SbTeSe3 (P21/m)

The starting structure is a calculated one from the Alexandria database (agm005820290).

VASP relaxed the cell in r2SCAN, with PBE PAW potentials (Se, Sb, Te), a 450 eV cutoff, Gaussian smearing of 0.1 eV. A copy was also relaxed with PBEsol (VASP) and the machine-learned potential PET-OMat-S.

Computing times, on virtual CPUs of a shared Intel Xeon server
Method | k-points | One run
r2SCAN (VASP) | 6×8×3 | 5.1 min on 2 CPUs
PBEsol (VASP) | 6×8×3 | 2.8 min on 1 CPU
r2SCAN+D4 (VASP) | 6×8×3 | 9.9 min on 1 CPU
OFR2 (VASP) | 6×8×3 | 21 min on 2 CPUs
HSE06 (VASP) | 6×8×4 | 35 min on 16 CPUs
PET-OMat-S | n/a | under 1 s on 1 CPU
One run is the wall time to compute the 10-atom cell from scratch, at fixed geometry with those k-points, plus any analysis of its bands, orbitals and charges, which differs between methods. HSE06 (VASP) takes its exact exchange from every second k-point along each axis.

A machine-learned potential finds that this structure, once disturbed, distorts and gains at least 39 meV per atom. Optical values are for the mean permittivity over polarisations, from direct transitions, broadened by 0.1 eV or more, and lack excitons, local fields and phonons. They have a k-mesh of their own (8×12×4), which can leave them a few per cent off. Free electrons have Gaussian fillings of 0.2 eV here, and an assumed damping of 0.1 eV. In tests on known metals, the reflectance of orange or red light was typically 5 points off, but up to 30 in coloured ones such as copper and gold. In tests on known crystals, the index and extinction at 193 nm were typically 0.1 off, and at times 0.6. The density of states is a broadened average over interpolated bands, and can be 20% or more from the value at the Fermi level itself.

The crystal is monoclinic (P21/m). Its primitive cell in extended XYZ format, in Å:
10
Lattice="6.5287 0 0.1197 0 4.2593 0 -1.742 0 11.0343" pbc="T T T"
Se 2.275 3.194 9.234
Se 2.512 1.065 1.92
Se 3.953 3.194 5.222
Se 0.834 1.065 5.932
Se 5.822 3.194 1.611
Se -1.035 1.065 9.544
Sb 1.612 3.194 0.127
Sb 3.175 1.065 11.027
Te 1.868 3.194 3.957
Te 2.918 1.065 7.197

Formation energy (eV/atom): r2SCAN gives −0.047, PBEsol gives −0.054, PET-OMat-S gives −0.066
Volume per atom (Å³): r2SCAN gives 30.77, PBEsol gives 29.03, PET-OMat-S gives 31.88
Reflectance at 589 nm (%): r2SCAN gives 37.7, PBEsol gives 47.7
Refractive index at 589 nm: r2SCAN gives 2.54, PBEsol gives 3.52
Extinction coefficient at 193 nm: r2SCAN gives 1.57, PBEsol gives 1.58
Density of states at E_F (states/eV per atom): r2SCAN gives 0.40, PBEsol gives 0.35

It has no band gap in r2SCAN, and the states at the Fermi level are mainly Se p and Te p. It has none in HSE06 either.

At 0 K, PBEsol finds it unstable, with imaginary vibration at the zone centre (down to 50i cm⁻¹).